Relaxed structures: Rb2Si2Se5

One point defect at a time was put into Rb2Si2Se5: Se vacancy (site 3 of 6); Se vacancy (site 6 of 6). The perfect cell has 36 atoms. Its lattice was held, and the atoms relaxed.

Rb2Si2Se5 (C2/c), relaxed in r2SCAN:
{"group": "C2/c", "cell": {"a": 16.072, "b": 16.057, "c": 9.442, "beta": 104.26}, "sites": [["Rb", "8f", 0.1318, 0.4225, 0.6222], ["Rb", "8f", 0.1566, 0.1348, 0.8746], ["Se", "4e", 0, 0.0467, 0.25], ["Se", "4e", 0, 0.3824, 0.25], ["Se", "8f", 0.0382, 0.2157, 0.5377], ["Se", "8f", 0.1213, 0.3745, 0.9727], ["Se", "8f", 0.1692, 0.2148, 0.2596], ["Se", "8f", 0.1992, 0.056, 0.5442], ["Si", "8f", 0.0654, 0.296, 0.114], ["Si", "8f", 0.1018, 0.1303, 0.3966]]}

Rb2Si2Se5 (C2/c), relaxed in HSE06:
{"group": "C2/c", "cell": {"a": 16.401, "b": 16.402, "c": 9.425, "beta": 98.64}, "sites": [["Rb", "8f", 0.127, 0.4161, 0.6024], ["Rb", "8f", 0.1602, 0.1288, 0.8703], ["Se", "4e", 0, 0.0574, 0.25], ["Se", "4e", 0, 0.3845, 0.25], ["Se", "8f", 0.0296, 0.2214, 0.5344], ["Se", "8f", 0.1265, 0.3794, 0.9673], ["Se", "8f", 0.1631, 0.2214, 0.2422], ["Se", "8f", 0.1854, 0.0653, 0.5195], ["Si", "8f", 0.0663, 0.3006, 0.1074], ["Si", "8f", 0.0943, 0.1395, 0.3848]]}

A neutral Se vacancy (site 3 of 6) in Rb2Si2Se5 (C2/c), 36-atom cell, relaxed in r2SCAN:
{"group": "C2", "cell": {"a": 16.072, "b": 16.057, "c": 9.442, "beta": 104.26}, "sites": [["Rb", "4c", 0.1357, 0.4043, 0.3743], ["Rb", "4c", 0.1363, 0.5693, 0.9015], ["Rb", "4c", 0.1498, 0.8712, 0.1234], ["Rb", "4c", 0.1782, 0.1451, 0.619], ["Se", "2a", 0, 0.0441, 0], ["Se", "2a", 0, 0.3789, 0], ["Se", "2b", 0, 0.9646, 0.5], ["Se", "4c", 0.0318, 0.2089, 0.288], ["Se", "4c", 0.0439, 0.7903, 0.7829], ["Se", "4c", 0.0817, 0.6044, 0.2961], ["Se", "4c", 0.1267, 0.3707, 0.7286], ["Se", "4c", 0.1622, 0.7921, 0.5047], ["Se", "4c", 0.1703, 0.2147, 0.019], ["Se", "4c", 0.2021, 0.9572, 0.7938], ["Se", "4c", 0.2021, 0.0562, 0.294], ["Si", "4c", 0.0412, 0.7128, 0.4056], ["Si", "4c", 0.0674, 0.2926, 0.8656], ["Si", "4c", 0.1012, 0.1278, 0.1488], ["Si", "4c", 0.1043, 0.8818, 0.6475]]}

A neutral Se vacancy (site 3 of 6) in Rb2Si2Se5 (C2/c), 36-atom cell, relaxed in PBEsol:
{"group": "C2", "cell": {"a": 16.086, "b": 15.937, "c": 9.279, "beta": 101.86}, "sites": [["Rb", "4c", 0.1324, 0.5733, 0.887], ["Rb", "4c", 0.136, 0.3995, 0.3628], ["Rb", "4c", 0.1499, 0.8728, 0.1209], ["Rb", "4c", 0.1808, 0.145, 0.6209], ["Se", "2a", 0, 0.0441, 0], ["Se", "2a", 0, 0.3822, 0], ["Se", "2b", 0, 0.964, 0.5], ["Se", "4c", 0.0265, 0.2102, 0.292], ["Se", "4c", 0.0406, 0.7881, 0.7855], ["Se", "4c", 0.0833, 0.6006, 0.2913], ["Se", "4c", 0.1329, 0.3734, 0.7253], ["Se", "4c", 0.1614, 0.7901, 0.4979], ["Se", "4c", 0.1691, 0.2168, 0.0165], ["Se", "4c", 0.1968, 0.0571, 0.2909], ["Se", "4c", 0.197, 0.9565, 0.7892], ["Si", "4c", 0.042, 0.7107, 0.403], ["Si", "4c", 0.0691, 0.2947, 0.8627], ["Si", "4c", 0.0974, 0.1291, 0.1475], ["Si", "4c", 0.1015, 0.8802, 0.6443]]}

A neutral Se vacancy (site 3 of 6) in Rb2Si2Se5 (C2/c), 36-atom cell, relaxed in HSE06:
{"group": "C2", "cell": {"a": 16.401, "b": 16.402, "c": 9.425, "beta": 98.64}, "sites": [["Rb", "4c", 0.1281, 0.5773, 0.869], ["Rb", "4c", 0.1309, 0.3997, 0.3607], ["Rb", "4c", 0.1506, 0.8777, 0.1136], ["Rb", "4c", 0.1809, 0.1391, 0.6172], ["Se", "2a", 0, 0.0537, 0], ["Se", "2a", 0, 0.3806, 0], ["Se", "2b", 0, 0.9538, 0.5], ["Se", "4c", 0.0228, 0.2152, 0.2847], ["Se", "4c", 0.0375, 0.7846, 0.7776], ["Se", "4c", 0.0809, 0.5997, 0.2955], ["Se", "4c", 0.1344, 0.3736, 0.7258], ["Se", "4c", 0.1567, 0.7863, 0.484], ["Se", "4c", 0.164, 0.2193, 0.0034], ["Se", "4c", 0.186, 0.064, 0.2733], ["Se", "4c", 0.1896, 0.9479, 0.7661], ["Si", "4c", 0.0412, 0.7094, 0.4018], ["Si", "4c", 0.0691, 0.2966, 0.8611], ["Si", "4c", 0.0929, 0.1359, 0.1388], ["Si", "4c", 0.098, 0.8729, 0.6332]]}

A neutral Se vacancy (site 6 of 6) in Rb2Si2Se5 (C2/c), 36-atom cell, relaxed in r2SCAN:
{"group": "C2", "cell": {"a": 16.072, "b": 16.057, "c": 9.442, "beta": 104.26}, "sites": [["Rb", "4c", 0.1322, 0.5794, 0.8633], ["Rb", "4c", 0.15, 0.8741, 0.0956], ["Rb", "4c", 0.16, 0.414, 0.3723], ["Rb", "4c", 0.1645, 0.1561, 0.6197], ["Se", "2a", 0, 0.0534, 0], ["Se", "2a", 0, 0.3883, 0], ["Se", "2b", 0, 0.6035, 0.5], ["Se", "4c", 0.0307, 0.7759, 0.7804], ["Se", "4c", 0.0337, 0.2211, 0.2888], ["Se", "4c", 0.1223, 0.6081, 0.2205], ["Se", "4c", 0.1305, 0.3765, 0.7307], ["Se", "4c", 0.1401, 0.9604, 0.7183], ["Se", "4c", 0.1632, 0.7752, 0.5095], ["Se", "4c", 0.1696, 0.221, 0.0192], ["Se", "4c", 0.1941, 0.0575, 0.297], ["Si", "4c", 0.0668, 0.857, 0.5989], ["Si", "4c", 0.0675, 0.3016, 0.8672], ["Si", "4c", 0.0678, 0.6879, 0.3617], ["Si", "4c", 0.0998, 0.1356, 0.1514]]}

A neutral Se vacancy (site 6 of 6) in Rb2Si2Se5 (C2/c), 36-atom cell, relaxed in PBEsol:
{"group": "C2", "cell": {"a": 16.086, "b": 15.937, "c": 9.279, "beta": 101.86}, "sites": [["Rb", "4c", 0.1329, 0.5836, 0.8512], ["Rb", "4c", 0.1508, 0.8761, 0.0932], ["Rb", "4c", 0.1624, 0.4065, 0.3545], ["Rb", "4c", 0.1653, 0.1542, 0.6204], ["Se", "2a", 0, 0.055, 0], ["Se", "2a", 0, 0.3933, 0], ["Se", "2b", 0, 0.5997, 0.5], ["Se", "4c", 0.025, 0.7742, 0.7839], ["Se", "4c", 0.0289, 0.2243, 0.293], ["Se", "4c", 0.1281, 0.6035, 0.2174], ["Se", "4c", 0.1371, 0.3797, 0.7266], ["Se", "4c", 0.1371, 0.9581, 0.7197], ["Se", "4c", 0.1624, 0.7728, 0.5072], ["Se", "4c", 0.1681, 0.2243, 0.0158], ["Se", "4c", 0.1882, 0.059, 0.2941], ["Si", "4c", 0.0645, 0.8547, 0.5987], ["Si", "4c", 0.069, 0.3054, 0.8639], ["Si", "4c", 0.0699, 0.6848, 0.3589], ["Si", "4c", 0.0961, 0.1384, 0.1503]]}

A neutral Se vacancy (site 6 of 6) in Rb2Si2Se5 (C2/c), 36-atom cell, relaxed in HSE06:
{"group": "C2", "cell": {"a": 16.401, "b": 16.402, "c": 9.425, "beta": 98.64}, "sites": [["Rb", "4c", 0.1292, 0.5841, 0.8466], ["Rb", "4c", 0.151, 0.8821, 0.0892], ["Rb", "4c", 0.1615, 0.1457, 0.6162], ["Rb", "4c", 0.1647, 0.4037, 0.3515], ["Se", "2a", 0, 0.0656, 0], ["Se", "2a", 0, 0.3927, 0], ["Se", "2b", 0, 0.6003, 0.5], ["Se", "4c", 0.018, 0.7688, 0.7775], ["Se", "4c", 0.0255, 0.2298, 0.2859], ["Se", "4c", 0.1277, 0.9488, 0.7059], ["Se", "4c", 0.1337, 0.6023, 0.2237], ["Se", "4c", 0.1388, 0.3809, 0.727], ["Se", "4c", 0.1582, 0.7677, 0.5014], ["Se", "4c", 0.163, 0.2287, 0.003], ["Se", "4c", 0.1801, 0.0687, 0.2743], ["Si", "4c", 0.0607, 0.8463, 0.5944], ["Si", "4c", 0.0689, 0.3084, 0.8616], ["Si", "4c", 0.0717, 0.6821, 0.3596], ["Si", "4c", 0.092, 0.1465, 0.141]]}
